Relaxed structures: Ge3Si11

One point defect at a time was put into Ge3Si11: Si vacancy (site 5 of 11); Si vacancy (site 9 of 11). The perfect cell has 42 atoms. Its lattice was held, and the atoms relaxed.

Ge3Si11 (R3m), relaxed in PBEsol (Quantum ESPRESSO):
{"group": "R3m", "cell": {"a": 3.874, "c": 66.339}, "sites": [["Ge", "3a", 0, 0, 0.25], ["Ge", "3a", 0, 0, 0.6787], ["Ge", "3a", 0, 0, 0.8212], ["Si", "3a", 0, 0, 0.0714], ["Si", "3a", 0, 0, 0.1068], ["Si", "3a", 0, 0, 0.2138], ["Si", "3a", 0, 0, 0.3577], ["Si", "3a", 0, 0, 0.3931], ["Si", "3a", 0, 0, 0.5002], ["Si", "3a", 0, 0, 0.5356], ["Si", "3a", 0, 0, 0.6426], ["Si", "3a", 0, 0, 0.7851], ["Si", "3a", 0, 0, 0.929], ["Si", "3a", 0, 0, 0.9644]]}

A neutral Si vacancy (site 5 of 11) in Ge3Si11 (R3m), 42-atom cell, relaxed in PBEsol (Quantum ESPRESSO):
41
Lattice="-5.8117 3.3554 0 0 -6.7108 0 1.9372 1.1185 22.113" pbc="T T T"
Ge -3.884 -2.243 0.772
Ge 0.014 -2.244 0.772
Ge -1.936 1.135 0.772
Si 0.001 -4.474 1.633
Si -1.935 -1.117 1.598
Si -3.874 2.239 1.633
Si 0.001 -4.475 4.002
Si -1.935 -1.117 3.979
Si -3.875 2.238 4.002
Si -1.937 -3.352 4.787
Si -3.871 -0.002 4.787
Si -0.003 -0.002 4.8
Si -1.938 -3.354 7.165
Si -3.874 -0.002 7.165
Si -0.003 -0.002 7.185
Si -3.87 -2.235 7.963
Si 0 -2.246 7.964
Si -1.945 1.123 7.964
Ge -0.003 -2.254 10.393
Ge -3.864 -2.231 10.392
Ge -1.954 1.125 10.393
Si -0.003 -4.506 11.245
Si -1.915 -1.106 11.244
Si -3.903 2.251 11.245
Si -0.004 -4.486 13.621
Si -1.931 -1.115 13.618
Si -3.887 2.24 13.621
Si -1.94 -3.356 14.325
Si -3.876 -0.002 14.325
Ge -0.005 -0.003 14.664
Ge -1.937 -3.354 16.73
Ge -3.873 -0.001 16.73
Si -4.188 -2.418 17.274
Si 0.002 -1.868 17.264
Si -1.616 0.936 17.264
Si -3.909 -2.257 19.656
Si 0.003 -2.19 19.651
Si -1.895 1.098 19.651
Si 0.003 -4.452 20.451
Si -1.949 -1.126 20.452
Si -3.854 2.229 20.451

A neutral Si vacancy (site 9 of 11) in Ge3Si11 (R3m), 42-atom cell, relaxed in PBEsol (Quantum ESPRESSO):
41
Lattice="-5.8117 3.3554 0 0 -6.7108 0 1.9372 1.1185 22.113" pbc="T T T"
Ge -5.552 1.268 0.948
Ge -3.88 -2.549 0.963
Ge -2.21 1.27 0.963
Si -0.005 -4.474 1.51
Si -1.939 -1.122 1.51
Si -3.863 2.244 3.516
Si 0.006 -4.47 3.845
Si -1.931 -1.116 3.845
Si -1.973 -3.376 4.531
Si 0.052 -0.022 4.524
Si -3.868 0.056 4.524
Si -1.96 -3.368 6.915
Si -3.871 0.035 6.91
Si 0.032 -0.014 6.91
Si -3.871 -2.218 7.703
Si -0.009 -2.242 7.703
Si -1.919 1.112 7.703
Ge -3.873 -2.226 10.133
Ge -0.005 -2.24 10.133
Ge -1.927 1.114 10.133
Si 0 -4.472 10.995
Si -1.935 -1.119 10.995
Si -3.872 2.238 10.972
Si -3.873 2.238 13.349
Si -0.003 -4.473 13.365
Si -1.938 -1.122 13.365
Si -1.94 -3.357 14.169
Si -3.876 0.002 14.151
Si 0.001 -0.002 14.151
Ge -1.941 -3.358 16.604
Ge -3.877 0.001 16.574
Ge -0.001 -0.002 16.574
Si -3.888 -2.23 17.443
Si 0.007 -2.233 17.442
Si -1.938 1.103 17.443
Si -3.895 -2.23 19.819
Si 0.007 -2.233 19.817
Si -1.942 1.097 19.819
Si -0.042 -4.456 20.619
Si -1.943 -1.163 20.619
Si -3.846 2.253 20.61
